Crystal record: W2TiB2 (P4/mbm)

W2TiB2 was modelled from W2MoB2 (P4/mbm) by replacing Mo by Ti.

Structure relaxed by r2SCAN in our DFT code. Relaxed separately: the hybrid HSE06 (our DFT code) and PBEsol (our DFT code).

Computing times, on virtual CPUs of a shared AMD EPYC server
Method | k-points | One run
r2SCAN (our DFT code) | 6×6×11 | 42 s on 1 CPU
PBEsol (our DFT code) | 6×6×11 | 18 s on 1 CPU
LAK (VASP) | 6×6×11 | not given
MS1 (VASP) | 6×6×11 | not given
HSE06 (our DFT code) | 6×6×10 | 43 s on 6 CPUs
PBEsol+DMFT (w2dynamics) | 12×6×6 | not given
One run is the wall time to compute the 10-atom cell from scratch, at fixed geometry with those k-points, plus any analysis of its bands, orbitals and charges, which differs between methods. DMFT's k-points and times are for primitive cells, which can have fewer atoms, and one run covers its bands and all the iterations of its loop.

The resistivity is only the part that phonons cause in a perfect, ordered crystal, by the Boltzmann equation with harmonic phonons and no thermal expansion. In tests, half of 74 compounds measured 1.1 to 2 times r2SCAN's value, or 1.2 to 2.1 times PBEsol's, in part from their defects. A quarter measured more, carbides often several times as much, and a few about a third less than was computed. Spin-orbit coupling is left out, and can matter with W: in tests with Ta, W, Re, Ir and Pt, leaving it out put the resistivity 4 to 36% low. The mean over directions is the inverse of the mean conductivity, and is near a polycrystal's value. HSE06 tends to make a metal's bands too wide and its moments too large, so a GGA is often nearer to measurement.

The crystal is tetragonal (P4/mbm). Its primitive cell in fractional coordinates:
a, b, c = 5.973, 5.973, 3.154 Å; α, β, γ = 90°, 90°, 90°
B 0.3881 0.8881 0.5
B 0.6119 0.1119 0.5
B 0.1119 0.3881 0.5
B 0.8881 0.6119 0.5
Ti 0 0 0.5
Ti 0.5 0.5 0.5
W 0.176 0.676 0
W 0.824 0.324 0
W 0.324 0.176 0
W 0.676 0.824 0

Method | Formation energy (eV/atom) | Volume per atom (Å³) | Resistivity from phonons at 300 K (mean over directions), in μΩ cm | Bulk modulus (GPa)
r2SCAN | −0.606 | 11.25 | 14.2 | n/a
HSE06 | −0.640 | 11.17 | n/a | n/a
PBEsol | −0.624 | 11.11 | 13.6 | 308

It has no band gap in r2SCAN, and the states at the Fermi level are mainly W d and Ti d. It has none in HSE06 either. Dynamical mean-field theory (PBEsol+DMFT in w2dynamics; U = 3.7 eV and J = 0.57 eV on Ti d) describes the paramagnet at 600 K. Such results depend on U and J. The paramagnet is a Fermi liquid. It has a mass enhancement of 1.0 and no large unscreened d moment.

At 0 K, r2SCAN finds no imaginary vibration in a supercell of 160 atoms.